Mg4Zn4Te3Se5 (P1)

This crystal was built from BeZnTe2 (Pna21) by rearranging the Be and Zn atoms into a pattern of space group Pm, then replacing Be by Mg, then replacing 62.5% of the Te by Se in an ordered pattern.

Method
VASP relaxed the cell in HSE06, with PBE PAW potentials (Mg, Zn, Se, Te_GW), a 450 eV cutoff, Gaussian smearing of 0.02 eV, 25% exact exchange screened at 0.2 1/Å, and energies, forces and stresses corrected to twice the k-points along each axis by r2SCAN's change. A copy was also relaxed with r2SCAN (VASP).

Computing times, on virtual CPUs of a shared Intel Xeon server
Method | k-points | One run
HSE06 (VASP) | 2×2×2 | 6.5 min on 12 CPUs
r2SCAN (VASP) | 4×3×4 | 4.1 min on 12 CPUs
HLE17 (VASP) | 4×3×4 | 6.4 min on 6 CPUs
mBJ (VASP) | 4×3×4 | 4.7 min on 4 CPUs
MN12-SX (VASP) | 2×2×2 | 5.5 min on 8 CPUs
One run is the wall time to compute the 16-atom cell from scratch, at fixed geometry with those k-points, plus any analysis of its bands, orbitals and charges, which differs between methods. Semilocal runs correct the energies, forces and stresses of HSE06 (VASP) for a coarse k-mesh, and a single run's time leaves them out.

Spin-orbit coupling is left out of the properties listed below, though the crystal holds Te. The HSE06 k-mesh is coarse, which can put its gap about 0.1 eV off.

Structure
The crystal is triclinic (P1). Its primitive cell in POSCAR format:
Mg4Zn4Te3Se5
1.0
7.308 0.0075 -0.0039
-0.0249 8.4977 -0.0079
-0.0037 -0.0065 6.9572
Mg Zn Se Te
4 4 5 3
Direct
0.0602 0.627 0.9929
0.9249 0.3888 0.4886
0.4241 0.1117 0.4905
0.8971 0.8631 0.4905
0.5836 0.8863 0.9958
0.0823 0.124 0.0166
0.4044 0.6383 0.5189
0.5848 0.3642 0.0183
0.0822 0.6327 0.623
0.9135 0.3674 0.1203
0.4142 0.1219 0.1196
0.576 0.8693 0.6378
0.9056 0.8838 0.1193
0.0762 0.1209 0.6365
0.4198 0.629 0.1363
0.576 0.3842 0.638

Properties
Band gap (eV): HSE06 gives 2.56, r2SCAN gives 2.18
Formation energy (eV/atom): HSE06 gives −0.997, r2SCAN gives −0.998
Volume per atom (Å³): HSE06 gives 27.00, r2SCAN gives 26.78

In HSE06 the gap is direct; the valence edge is mainly Te p and Se p. Local-orbital LDA in the program GPAW disagrees on the band gap, giving 1.34 eV. PBEsol in the program VASP disagrees on the band gap, giving 1.53 eV.

Stability
At 0 K, the machine-learned potential PET-OMat-S+D3(BJ) finds no imaginary vibration in a supercell of 32 atoms. Its HSE06 energy of mixing from MgZnTe2 and MgZnSe2 in the Pm structure is +15 meV/atom.